Relaxed structures: Ga3Al3P4As2

One point defect at a time was put into Ga3Al3P4As2: Al vacancy (next to 4 P); Ga vacancy (site 3 of 3); Ga-on-As antisite (site 2 of 2). The perfect cell has 36 atoms. Its lattice was held, and the atoms relaxed.

A neutral Al vacancy (next to 4 P) in Ga3Al3P4As2 (Cm), 36-atom cell, spin-polarized, relaxed in r2SCAN:
35
Lattice="-2.5484 0 8.9667 7.2639 -5.8557 0.0016 7.2639 5.8557 0.0016" pbc="T T T"
Ga 11.267 -1.957 0.518
Ga 3.962 0 0.536
Ga 11.267 1.957 0.518
Al 7.721 -3.922 0.935
Al 7.721 3.922 0.935
Al 7.757 0 0.957
As 7.559 -1.953 2.393
As 0.303 0 2.404
As 7.559 1.953 2.393
P 4.209 -3.9 2.885
P 4.216 0 2.892
P 4.209 3.9 2.885
Ga 5.403 -1.952 3.536
Ga 12.637 0 3.535
Ga 5.403 1.952 3.536
Ga 9.401 -1.931 4.04
Ga 2.129 0 4.019
Ga 9.401 1.931 4.04
P 1.928 -1.955 5.355
P 9.175 0 5.355
P 1.928 1.955 5.355
P -1.38 0 5.811
P 5.772 -1.949 5.871
P 5.772 1.949 5.871
Al 7.043 -3.885 6.415
Al 7.053 0 6.383
Al 7.043 3.885 6.415
Al 3.654 -1.992 6.999
Al 3.654 1.992 6.999
P 3.47 -3.935 8.312
P 3.469 0 8.33
P 3.47 3.935 8.312
As 0.115 -1.953 8.841
As 7.391 0 8.828
As 0.115 1.953 8.841

A neutral Al vacancy (next to 4 P) in Ga3Al3P4As2 (Cm), 36-atom cell, spin-polarized, relaxed in PBEsol (doubtful):
35
Lattice="-2.5406 0 8.9514 7.2475 -5.8451 0.0033 7.2475 5.8451 0.0033" pbc="T T T"
Ga 11.26 -1.954 0.525
Ga 3.956 0 0.536
Ga 11.26 1.954 0.525
Al 7.704 -3.925 0.913
Al 7.704 3.925 0.913
Al 7.74 0 0.95
As 7.551 -1.954 2.391
As 0.306 0 2.404
As 7.551 1.954 2.391
P 4.227 -3.91 2.887
P 4.225 0 2.883
P 4.227 3.91 2.887
Ga 5.392 -1.954 3.54
Ga 5.392 1.954 3.54
Ga 12.655 0 3.638
Ga 9.398 -1.93 4.041
Ga 2.142 0 4.003
Ga 9.398 1.93 4.041
P 1.922 -1.944 5.338
P 1.922 1.944 5.338
P 9.186 0 5.371
P 5.774 -1.965 5.867
P 5.774 1.965 5.867
P -1.622 0 5.954
Al 6.994 -3.969 6.363
Al 7.041 0 6.362
Al 6.994 3.969 6.363
Al 3.648 -2.003 6.982
Al 3.648 2.003 6.982
P 3.462 -3.988 8.258
P 3.464 0 8.308
P 3.462 3.988 8.258
As 0.13 -1.953 8.801
As 7.385 0 8.812
As 0.13 1.953 8.801

A neutral Ga vacancy (site 3 of 3) in Ga3Al3P4As2 (Cm), 36-atom cell, spin-polarized, relaxed in r2SCAN:
35
Lattice="-2.5484 0 8.9667 7.2639 -5.8557 0.0016 7.2639 5.8557 0.0016" pbc="T T T"
Ga 3.949 0.069 0.534
Ga 11.213 1.883 0.536
Al 7.803 -3.885 0.945
Al 7.803 -0.018 0.945
Al 7.705 3.904 0.976
As 7.577 -1.952 2.408
As 0.298 0.016 2.382
As 7.562 1.936 2.384
P 4.215 -3.905 2.89
P 4.215 0.001 2.89
P 4.206 3.904 2.864
Ga 5.409 -1.952 3.518
Ga 12.648 -0.019 3.516
Ga 5.384 1.971 3.514
Ga 9.434 -1.952 4.02
Ga 2.12 -0.003 4.002
Ga 9.384 1.955 4.003
P 1.906 1.942 5.349
P 1.905 -1.952 5.353
P 9.17 0.01 5.351
P 5.767 -1.952 5.857
P -1.482 0.011 5.877
P 5.782 1.94 5.879
Al 7.045 -3.878 6.438
Al 7.045 -0.026 6.438
Al 7.024 3.904 6.408
Al 3.646 -1.952 6.975
Al 10.904 0.016 6.974
Al 3.64 1.936 6.972
P 3.478 -3.895 8.336
P 3.478 -0.009 8.336
P 3.504 3.904 8.271
As 0.101 -1.952 8.838
As 7.462 -0.159 8.86
As 0.198 2.11 8.858

A neutral Ga vacancy (site 3 of 3) in Ga3Al3P4As2 (Cm), 36-atom cell, spin-polarized, relaxed in PBEsol:
35
Lattice="-2.5406 0 8.9514 7.2475 -5.8451 0.0033 7.2475 5.8451 0.0033" pbc="T T T"
Ga 3.944 0.082 0.53
Ga 11.192 1.866 0.533
Al 7.795 -3.875 0.937
Al 7.795 -0.022 0.937
Al 7.629 3.897 0.904
As 7.563 -1.948 2.414
As 0.306 0.004 2.365
As 7.554 1.945 2.368
P 4.186 3.897 2.803
P 4.213 -3.903 2.882
P 4.213 0.006 2.882
Ga 5.395 -1.948 3.515
Ga 12.623 -0.028 3.511
Ga 5.375 1.976 3.508
Ga 9.426 -1.948 4.021
Ga 2.122 -0.002 3.992
Ga 9.37 1.95 3.995
P 1.913 -1.948 5.334
P 9.164 0.011 5.345
P 1.916 1.938 5.342
P 5.757 -1.948 5.849
P -1.476 0.009 5.87
P 5.772 1.939 5.873
Al 7.038 -3.869 6.438
Al 7.038 -0.027 6.438
Al 7.019 3.897 6.392
Al 3.64 -1.948 6.966
Al 10.887 -0.048 6.996
Al 3.64 1.996 6.993
P 3.479 -3.902 8.315
P 3.479 0.005 8.315
P 3.292 3.897 8.345
As 0.098 -1.948 8.824
As 7.497 -0.244 8.871
As 0.249 2.192 8.867

A neutral Ga-on-As antisite (site 2 of 2) in Ga3Al3P4As2 (Cm), 36-atom cell, spin-polarized, relaxed in r2SCAN:
36
Lattice="-2.5484 0 8.9667 7.2639 -5.8557 0.0016 7.2639 5.8557 0.0016" pbc="T T T"
Ga 3.914 0 0.531
Ga 11.296 -1.893 0.555
Ga 11.296 1.893 0.555
Al 7.657 0 0.904
Al 7.778 -3.887 0.972
Al 7.778 3.887 0.972
As 7.561 -1.932 2.383
As 0.312 0 2.378
As 7.561 1.932 2.383
P 4.239 -3.909 2.908
P 4.216 0 2.884
P 4.239 3.909 2.908
Ga 5.407 -1.948 3.532
Ga 5.407 1.948 3.532
Ga 12.693 0 3.556
Ga 9.392 -1.937 3.999
Ga 2.125 0 4.005
Ga 9.392 1.937 3.999
P 1.911 -1.963 5.338
P 1.911 1.963 5.338
P 9.176 0 5.374
P 5.767 -1.959 5.862
P -1.463 0 5.885
P 5.767 1.959 5.862
Al 7.046 -3.894 6.421
Al 6.99 0 6.364
Al 7.046 3.894 6.421
Al 3.643 -1.954 6.965
Al 10.934 0 6.991
Al 3.643 1.954 6.965
P 3.522 -3.892 8.324
P 3.391 0 8.29
P 3.522 3.892 8.324
As 0.143 -2.008 8.845
As 0.143 2.008 8.845
Ga 7.36 0 8.866

A neutral Ga-on-As antisite (site 2 of 2) in Ga3Al3P4As2 (Cm), 36-atom cell, spin-polarized, relaxed in PBEsol (doubtful):
36
Lattice="-2.5406 0 8.9514 7.2475 -5.8451 0.0033 7.2475 5.8451 0.0033" pbc="T T T"
Ga 11.288 -1.871 0.529
Ga 3.894 0 0.541
Ga 11.288 1.871 0.529
Al 7.64 0 0.932
Al 7.761 -3.871 0.977
Al 7.761 3.871 0.977
As 7.519 -1.933 2.403
As 0.311 0 2.374
As 7.519 1.933 2.403
P 4.221 -3.912 2.886
P 4.201 0 2.888
P 4.221 3.912 2.886
Ga 5.376 -1.951 3.54
Ga 12.66 0 3.55
Ga 5.376 1.951 3.54
Ga 9.371 -1.937 3.983
Ga 2.117 0 4.004
Ga 9.371 1.937 3.983
P 1.917 -1.962 5.327
P 9.182 0 5.34
P 1.917 1.962 5.327
P 5.762 -1.944 5.869
P -1.449 0 5.868
P 5.762 1.944 5.869
Al 7.029 0 6.343
Al 7.036 -3.884 6.408
Al 7.036 3.884 6.408
Al 3.638 -1.937 6.964
Al 10.92 0 6.971
Al 3.638 1.937 6.964
P 3.529 -3.885 8.301
P 3.374 0 8.299
P 3.529 3.885 8.301
As 0.148 -2.02 8.831
As 0.148 2.02 8.831
Ga 7.289 0 8.86
